Relaxed structures: Pd

In pure Pd, every Pd atom was replaced by Rh or Pt. Each began in the structure of Pd, and the atoms and the lattice relaxed within its symmetry.

Rh (Fm-3m), relaxed in r2SCAN (GPAW):
{"group": "Fm-3m", "cell": {"a": 3.821}, "sites": [["Rh", "4a", 0, 0, 0]]}
